Zn3PbCd6S2Te8 (P1)

This crystal was derived from Mg2Cd3STe4 (Imm2; itself made from CdTe by substitution) by replacing 75% of the Mg by Zn in an ordered pattern, then replacing Mg by Pb.

Method
Structure relaxed by HSE06 in the program VASP. Relaxed separately: r2SCAN (VASP).

Computing times, on virtual CPUs of a shared Intel Xeon server
Method | k-points | One run
HSE06 (VASP) | 2×2×1 | 5.5 min on 12 CPUs
r2SCAN (VASP) | 3×3×2 | 6.9 min on 12 CPUs
mBJ (VASP) | 3×3×2 | 5.4 min on 4 CPUs
LMBJ (VASP) | 3×3×2 | 6.2 min on 4 CPUs
PBE0 (VASP) | 2×2×1 | 3.4 min on 12 CPUs
One run is the wall time to compute the 20-atom cell from scratch, at fixed geometry with those k-points, plus any analysis of its bands, orbitals and charges, which differs between methods. Semilocal runs correct the energies, forces and stresses of HSE06 (VASP) for a coarse k-mesh, and a single run's time leaves them out.

Spin-orbit coupling is left out of the properties listed below, though the crystal holds Pb and Te. The formation energy's elemental references include the S8 molecule. The HSE06 k-mesh is coarse, which can put its gap about 0.1 eV off.

Properties
Band gap (eV): HSE06 gives 1.38, r2SCAN gives 1.05
Formation energy (eV/atom): HSE06 gives −0.564, r2SCAN gives −0.554
Volume per atom (Å³): HSE06 gives 32.02, r2SCAN gives 31.80
Harmonic-mean electron mass (m_e): r2SCAN gives 0.152

In HSE06 the gap is indirect. PBE0 typically makes a semiconductor's gap 0.5 eV too wide. The hybrid PBE0 in the program VASP disagrees on the band gap, giving 2.00 eV. PBEsol in the program VASP disagrees on the formation energy, giving −0.379 eV/atom.

Structure
The crystal is triclinic (P1). Its primitive cell in POSCAR format:
Zn3PbCd6S2Te8
1.0
-4.4533 -0.0501 -6.2908
-4.4686 0.0525 6.3016
2.2236 11.4267 3.2368
Zn Pb S Cd Te
3 1 2 6 8
Direct
0.4168 0.4872 0.8067
0.9175 0.9944 0.8289
0.0868 0.998 0.1727
0.6021 0.4891 0.1707
0.1136 0.8861 0.0027
0.6175 0.3616 0.9572
0.2029 0.4991 0.4027
0.707 0.9975 0.4129
0.3043 0.9899 0.5979
0.8172 0.4978 0.6238
0.4735 0.0113 0.987
0.983 0.5228 0.9916
0.1951 0.3641 0.1928
0.7315 0.9074 0.1952
0.304 0.8844 0.379
0.8252 0.3822 0.4156
0.9334 0.8826 0.6281
0.4262 0.3759 0.6101
0.5368 0.8563 0.8058
0.0555 0.3624 0.8188